Relaxed structures: Ti2RhCuAl8

In Ti2RhCuAl8, one Al atom in 16 (next to 5 Al, 2 Rh and 2 Ti) was replaced by Si or Hg. All runs used one cell of 24 atoms, in which the atoms and the lattice relaxed.

Ti2RhCuAl8 (P4/mmm), relaxed in r2SCAN:
{"group": "P4/mmm", "cell": {"a": 4.152, "c": 12.397}, "sites": [["Al", "4i", 0, 0.5, 0.1127], ["Al", "4i", 0, 0.5, 0.3861], ["Cu", "1b", 0, 0, 0.5], ["Rh", "1a", 0, 0, 0], ["Ti", "2g", 0, 0, 0.2527]]}

Ti2RhCuAl8 (P4/mmm), relaxed in PBEsol:
{"group": "P4/mmm", "cell": {"a": 4.164, "c": 12.153}, "sites": [["Al", "4i", 0, 0.5, 0.1148], ["Al", "4i", 0, 0.5, 0.3838], ["Cu", "1b", 0, 0, 0.5], ["Rh", "1a", 0, 0, 0], ["Ti", "2g", 0, 0, 0.2528]]}

Ti2RhCuAl8 (P4/mmm), relaxed in HSE06:
{"group": "P4/mmm", "cell": {"a": 4.136, "c": 12.471}, "sites": [["Al", "4i", 0, 0.5, 0.1117], ["Al", "4i", 0, 0.5, 0.385], ["Cu", "1b", 0, 0, 0.5], ["Rh", "1a", 0, 0, 0], ["Ti", "2g", 0, 0, 0.2522]]}

Si substituting for Al (next to 5 Al, 2 Rh and 2 Ti) in Ti2RhCuAl8 (P4/mmm), 1 in 16, relaxed in r2SCAN:
24
Lattice="-4.1217 4.1549 0 -4.1217 -4.1549 0 4.1217 0 12.3407" pbc="T T T"
Rh -4.104 0 0.053
Rh -0.018 0 0.053
Si -6.183 0 1.297
Al -4.122 -2.077 1.405
Al -4.122 2.077 1.405
Al -2.061 0 1.575
Ti -4.436 0 3.079
Ti 0.314 0 3.079
Al -2.061 0 4.494
Al -4.122 -2.077 4.729
Al -4.122 2.077 4.729
Al -6.183 0 4.981
Cu -4.079 0 6.13
Cu -0.042 0 6.13
Al -2.061 0 7.462
Al 0 -2.077 7.563
Al 0 2.077 7.563
Al 2.061 0 7.694
Ti -4.025 0 9.228
Ti -0.097 0 9.228
Al 0 -2.077 10.958
Al -2.061 0 11.006
Al 2.061 0 10.951
Al 0 2.077 10.958

Si substituting for Al (next to 5 Al, 2 Rh and 2 Ti) in Ti2RhCuAl8 (P4/mmm), 1 in 16, relaxed in PBEsol:
24
Lattice="-4.1179 4.1527 0 -4.1179 -4.1527 0 4.1179 0 12.1993" pbc="T T T"
Rh -4.1 0 0.045
Rh -0.018 0 0.045
Si -6.177 0 1.283
Al -4.118 -2.076 1.4
Al -4.118 2.076 1.4
Al -2.059 0 1.559
Ti -4.425 0 3.045
Ti 0.307 0 3.045
Al -2.059 0 4.444
Al -4.118 -2.076 4.665
Al -4.118 2.076 4.665
Al -6.177 0 4.921
Cu -4.079 0 6.07
Cu -0.039 0 6.07
Al -2.059 0 7.39
Al 0 -2.076 7.501
Al 0 2.076 7.501
Al 2.059 0 7.636
Ti -4.017 0 9.121
Ti -0.101 0 9.121
Al 0 -2.076 10.807
Al 2.059 0 10.794
Al 0 2.076 10.807
Al -2.059 0 10.857

Si substituting for Al (next to 5 Al, 2 Rh and 2 Ti) in Ti2RhCuAl8 (P4/mmm), 1 in 16, relaxed in HSE06:
24
Lattice="-4.1122 4.1438 0 -4.1122 -4.1438 0 4.1122 0 12.3839" pbc="T T T"
Rh -4.103 0 0.064
Rh -0.01 0 0.064
Si -6.168 0 1.298
Al -4.112 -2.072 1.413
Al -4.112 2.072 1.413
Al -2.056 0 1.57
Ti -4.44 0 3.083
Ti 0.327 0 3.083
Al -2.056 0 4.467
Al -4.112 -2.072 4.718
Al -4.112 2.072 4.718
Al -6.168 0 4.989
Cu -4.05 0 6.137
Cu -0.062 0 6.137
Al -2.056 0 7.538
Al 0 -2.072 7.597
Al 0 2.072 7.597
Al 2.056 0 7.696
Ti -4.055 0 9.268
Ti -0.057 0 9.268
Al 0 -2.072 11.015
Al -2.056 0 11.042
Al 2.056 0 11.034
Al 0 2.072 11.015

Hg substituting for Al (next to 5 Al, 2 Rh and 2 Ti) in Ti2RhCuAl8 (P4/mmm), 1 in 16, relaxed in r2SCAN:
24
Lattice="-4.2098 4.129 0 -4.2098 -4.129 0 4.2098 0 12.4198" pbc="T T T"
Al -2.105 0 1.261
Al -4.21 -2.065 1.358
Al -4.21 2.065 1.358
Hg -6.315 0 1.753
Ti -3.929 0 3.149
Ti -0.281 0 3.149
Al -6.315 0 4.602
Al -4.21 -2.065 4.809
Al -4.21 2.065 4.809
Al -2.105 0 5.024
Cu -4.229 0 6.215
Cu 0.019 0 6.215
Al 2.105 0 7.49
Al 0 -2.065 7.62
Al 0 2.065 7.62
Al -2.105 0 7.817
Ti -4.351 0 9.265
Ti 0.141 0 9.265
Al 0 -2.065 10.987
Al -2.105 0 10.963
Al 2.105 0 11.026
Al 0 2.065 10.987
Rh -4.217 0 12.356
Rh 0.007 0 12.356

Hg substituting for Al (next to 5 Al, 2 Rh and 2 Ti) in Ti2RhCuAl8 (P4/mmm), 1 in 16, relaxed in PBEsol:
24
Lattice="-4.2133 4.1357 0 -4.2133 -4.1357 0 4.2133 0 12.2291" pbc="T T T"
Al -2.107 0 1.258
Al -4.213 -2.068 1.357
Al -4.213 2.068 1.357
Hg -6.32 0 1.711
Ti -3.95 0 3.1
Ti -0.263 0 3.1
Al -6.32 0 4.531
Al -4.213 -2.068 4.716
Al -4.213 2.068 4.716
Al -2.107 0 4.915
Cu -4.239 0 6.122
Cu 0.025 0 6.122
Al 2.107 0 7.435
Al 0 -2.068 7.527
Al 0 2.068 7.527
Al -2.107 0 7.685
Ti -4.305 0 9.125
Ti 0.092 0 9.125
Al 0 -2.068 10.797
Al -2.107 0 10.811
Al 2.107 0 10.811
Al 0 2.068 10.797
Rh -4.229 0 12.167
Rh 0.015 0 12.167

Hg substituting for Al (next to 5 Al, 2 Rh and 2 Ti) in Ti2RhCuAl8 (P4/mmm), 1 in 16, relaxed in HSE06:
24
Lattice="-4.2078 4.1111 0 -4.2078 -4.1111 0 4.2078 0 12.4694" pbc="T T T"
Al -2.104 0 1.264
Al -4.208 -2.056 1.361
Al -4.208 2.056 1.361
Hg -6.312 0 1.736
Ti -3.928 0 3.156
Ti -0.28 0 3.156
Al -6.312 0 4.584
Al -4.208 -2.056 4.809
Al -4.208 2.056 4.809
Al -2.104 0 5.033
Cu -4.23 0 6.235
Cu 0.022 0 6.235
Al 2.104 0 7.533
Al 0 -2.056 7.661
Al 0 2.056 7.661
Al -2.104 0 7.859
Ti -4.345 0 9.309
Ti 0.137 0 9.309
Al 0 -2.056 11.043
Al 0 2.056 11.043
Al -2.104 0 11.052
Al 2.104 0 11.075
Rh -4.223 0 12.409
Rh 0.015 0 12.409
